Relaxed structures: Pb2SeTe

In Pb2SeTe, one Pb atom in 18 (site 2 of 2) was replaced by Al, In or Sb. All runs used one cell of 36 atoms, in which the atoms and the lattice relaxed.

Pb2SeTe (C2/m), relaxed in PBEsol:
{"group": "C2/m", "cell": {"a": 7.676, "b": 13.327, "c": 7.719, "beta": 109.86}, "sites": [["Pb", "4i", 0.225, 0, 0.2426], ["Pb", "8j", 0.2402, 0.1673, 0.7546], ["Se", "2c", 0, 0, 0.5], ["Se", "4g", 0, 0.1736, 0], ["Te", "2b", 0, 0.5, 0], ["Te", "4h", 0, 0.3406, 0.5]]}

Al substituting for Pb (site 2 of 2) in Pb2SeTe (C2/m), 1 in 18, relaxed in r2SCAN (doubtful: the cells may differ in a second way, such as a distortion that only some of them made, so their differences needn't come from the stated change):
36
Lattice="-1.1583 -6.8847 -7.4323 -1.2481 6.7749 -7.3156 10.3322 -0.1333 -7.4998" pbc="T T T"
Se 6.637 -0.198 -18.491
Pb 7.875 -2.507 -16.716
Pb 4.175 -0.269 -16.73
Pb 7.814 1.92 -16.725
Se 9.145 -4.652 -14.83
Se 5.337 -2.489 -14.796
Te 1.519 -0.011 -14.659
Se 5.05 2.314 -14.658
Se 9.06 4.385 -14.706
Al 2.961 1.925 -13.452
Pb 6.641 -4.719 -13.147
Pb 2.827 -2.519 -13.148
Pb 6.506 -0.261 -13.088
Pb -1.304 -0.172 -12.986
Pb 6.572 4.436 -13.001
Se 3.703 0.587 -11.526
Te 3.956 -4.781 -11.126
Te 7.713 -2.349 -11.073
Te 7.775 2.119 -11.107
Te 0.185 -2.227 -11.023
Te 3.867 4.599 -11.033
Te 0.048 2.146 -10.844
Pb 9.205 -0.176 -9.352
Pb 1.696 -0.013 -9.436
Pb 5.128 2.224 -9.382
Pb 1.313 -4.771 -9.348
Pb 1.278 4.506 -9.199
Pb 5.079 -2.531 -9.146
Te 6.379 -0.063 -7.441
Te -1.126 -0.042 -7.284
Se 2.603 2.419 -7.341
Se 2.896 -2.927 -6.894
Pb 3.727 -0.15 -5.669
Pb 0.155 -2.52 -5.642
Pb 0.164 2.302 -5.612
Se 1.273 0.02 -3.6

Al substituting for Pb (site 2 of 2) in Pb2SeTe (C2/m), 1 in 18, relaxed in PBEsol:
36
Lattice="-1.2447 -6.6135 -7.167 -1.2311 6.665 -7.2171 10.2503 0.0376 -7.2526" pbc="T T T"
Se 6.459 0.073 -18.017
Pb 7.812 2.273 -16.253
Pb 7.681 -2.153 -16.195
Pb 4.011 -0.029 -16.23
Se 8.988 -4.28 -14.387
Se 5.175 -2.235 -14.429
Se 4.945 2.329 -14.374
Se 9.01 4.422 -14.419
Te 1.468 0.255 -14.223
Al 2.948 2.282 -12.855
Pb 6.503 -4.385 -12.663
Pb 2.715 -2.163 -12.669
Pb 6.323 0.028 -12.705
Pb -1.358 0.065 -12.635
Pb 6.557 4.525 -12.65
Se 3.685 0.512 -11.188
Te 3.717 4.372 -11.036
Te 7.715 2.178 -10.858
Te 3.829 -4.543 -10.82
Te 7.634 -2.1 -10.779
Te 0.086 -2.039 -10.745
Te 0.142 2.178 -10.693
Pb 1.218 -4.427 -8.963
Pb 9.139 0.049 -8.975
Pb 1.617 0.087 -9.007
Pb 5.076 2.291 -9.049
Pb 4.994 -2.294 -8.896
Pb 1.294 4.555 -8.94
Te 6.345 0.01 -7.263
Te -1.155 0.009 -7.175
Se 2.588 2.427 -7.223
Se 2.749 -2.685 -6.873
Pb 3.631 -0.003 -5.527
Pb 0.109 -2.244 -5.369
Pb 0.158 2.273 -5.425
Se 1.258 0.01 -3.579

In substituting for Pb (site 2 of 2) in Pb2SeTe (C2/m), 1 in 18, relaxed in r2SCAN (doubtful: the cells may differ in a second way, such as a distortion that only some of them made, so their differences needn't come from the stated change):
36
Lattice="-1.2776 -6.7062 -7.3734 -1.2865 6.7858 -7.445 10.3608 0.0323 -7.428" pbc="T T T"
Se 6.502 0.065 -18.416
Pb 4.011 0.049 -16.76
Pb 7.692 -2.063 -16.747
Pb 7.719 2.287 -16.732
Se 9.081 4.485 -14.768
Se 5.197 -2.256 -14.739
Te 1.37 0.147 -14.664
Te 9.065 0.051 -14.732
Se 5.158 2.335 -14.719
In 2.669 2.506 -13.245
Pb 6.556 -4.308 -13.124
Pb 2.694 -2.252 -13.09
Pb -1.427 0.107 -13.051
Pb 6.313 0.085 -13.08
Pb 6.561 4.478 -13.144
Te 0.049 2.249 -11.052
Te 7.778 2.21 -11.063
Te 3.84 4.496 -11.147
Te 3.901 -4.547 -11.022
Te 0.02 -2.13 -11.019
Te 7.788 -2.147 -11.032
Se 3.913 0.015 -10.997
Pb 1.227 -4.478 -9.277
Pb 5.092 -2.102 -9.333
Pb 1.487 0.056 -9.318
Pb 9.236 0.06 -9.33
Pb 5.111 2.212 -9.336
Pb 1.25 4.661 -9.339
Se -1.254 -4.424 -7.264
Se 2.616 -2.303 -7.316
Te 6.471 0.004 -7.32
Se 2.612 2.335 -7.317
Pb 0.093 -2.289 -5.67
Pb 3.731 0.06 -5.671
Pb 0.074 2.39 -5.742
Se 1.324 -0.012 -3.573

In substituting for Pb (site 2 of 2) in Pb2SeTe (C2/m), 1 in 18, relaxed in PBEsol:
36
Lattice="-1.2412 -6.6374 -7.2366 -1.2478 6.657 -7.2534 10.2188 0.004 -7.2913" pbc="T T T"
Se 6.437 0.014 -18.136
Pb 7.612 -2.194 -16.323
Pb 4.024 -0.028 -16.327
Pb 7.631 2.229 -16.333
Se 5.153 -2.294 -14.512
Te 8.976 0.009 -14.516
Se 5.1 2.294 -14.5
Te 1.371 0.083 -14.438
Pb 6.501 -4.392 -12.762
Pb 6.22 0.022 -12.786
In 2.692 2.275 -12.779
Pb 6.498 4.405 -12.78
Pb 2.678 -2.227 -12.741
Pb -1.39 0.038 -12.729
Te 3.873 -4.519 -10.874
Te 0.044 -2.103 -10.86
Te 7.687 -2.113 -10.894
Se 3.848 0.027 -10.892
Te 7.688 2.124 -10.895
Te 0.102 2.16 -10.863
Te 3.835 4.469 -10.931
Pb 5.02 -2.158 -9.106
Pb 9.123 0.004 -9.052
Pb 5.035 2.2 -9.067
Pb 1.227 -4.41 -9.037
Pb 1.488 -0.018 -9
Pb 1.254 4.497 -9.016
Te 6.403 -0.005 -7.258
Se 2.573 2.317 -7.251
Se -1.239 -4.332 -7.226
Se 2.609 -2.322 -7.221
Se -1.234 4.353 -7.231
Pb 0.118 -2.229 -5.477
Pb 3.669 0.009 -5.516
Pb 0.102 2.237 -5.482
Se 1.297 0.003 -3.606

Sb substituting for Pb (site 2 of 2) in Pb2SeTe (C2/m), 1 in 18, relaxed in r2SCAN (doubtful: the cells may differ in a second way, such as a distortion that only some of them made, so their differences needn't come from the stated change):
36
Lattice="-1.2611 -6.7158 -7.4153 -1.2555 6.7744 -7.4705 10.3804 0.0341 -7.4986" pbc="T T T"
Se 6.548 0.091 -18.772
Pb 4.118 0.048 -16.672
Pb 7.752 2.403 -16.694
Pb 7.754 -2.287 -16.645
Se 5.274 2.355 -15.063
Se 5.246 -2.221 -15.014
Te 1.438 0.143 -14.921
Pb 2.678 -2.247 -13.067
Pb 6.377 0.053 -13.075
Pb 6.592 -4.53 -12.991
Pb -1.422 0.034 -13.004
Pb 6.606 4.6 -13.047
Sb 2.725 2.161 -12.877
Se 3.87 0.244 -11.405
Te 3.932 -4.534 -11.258
Te 7.803 -2.108 -11.28
Te 7.82 2.246 -11.294
Te 0.208 2.26 -11.301
Te 3.896 4.543 -11.34
Te 0.082 -2.098 -11.223
Pb 9.232 0.027 -9.255
Pb 1.231 -4.401 -9.171
Pb 1.474 -0.041 -9.174
Pb 5.141 2.364 -9.2
Pb 5.126 -2.372 -9.131
Pb 1.255 4.486 -9.129
Te 6.506 0.036 -7.579
Se -1.256 -4.385 -7.506
Se 2.607 -2.272 -7.54
Te -1.225 0.057 -7.528
Se 2.646 2.41 -7.518
Se -1.255 4.512 -7.533
Pb 3.707 -0.013 -5.579
Pb 0.08 -2.177 -5.549
Pb 0.107 2.188 -5.507
Se 1.307 0.043 -3.828

Sb substituting for Pb (site 2 of 2) in Pb2SeTe (C2/m), 1 in 18, relaxed in PBEsol:
36
Lattice="-1.2489 -6.6363 -7.2451 -1.2485 6.6506 -7.2586 10.2473 0.0073 -7.2971" pbc="T T T"
Se 6.463 0.026 -18.187
Pb 7.65 -2.224 -16.321
Pb 4.059 -0.008 -16.283
Pb 7.6 2.245 -16.292
Se 5.177 -2.273 -14.562
Te 1.39 0.088 -14.475
Se 5.077 2.301 -14.542
Pb -1.419 0.01 -12.755
Pb 6.276 0 -12.788
Pb 6.512 -4.427 -12.749
Pb 2.692 -2.227 -12.744
Sb 2.656 2.188 -12.672
Pb 6.525 4.46 -12.74
Se 3.814 0.185 -11.049
Te 3.828 4.466 -10.993
Te 3.875 -4.527 -10.919
Te 0.069 -2.087 -10.888
Te 7.696 -2.113 -10.918
Te 0.172 2.129 -10.9
Te 7.713 2.145 -10.941
Pb 1.212 -4.411 -9.05
Pb 5.062 2.255 -9.054
Pb 5.044 -2.283 -9
Pb 1.515 -0.037 -8.959
Pb 9.142 0.015 -9.039
Pb 1.222 4.447 -9.007
Se -1.241 -4.329 -7.253
Te -1.207 0.015 -7.273
Te 6.405 0.006 -7.317
Se 2.594 2.344 -7.279
Se -1.242 4.365 -7.265
Se 2.628 -2.379 -7.199
Pb 3.661 0 -5.532
Pb 0.089 -2.223 -5.446
Pb 0.121 2.22 -5.442
Se 1.299 0.015 -3.635
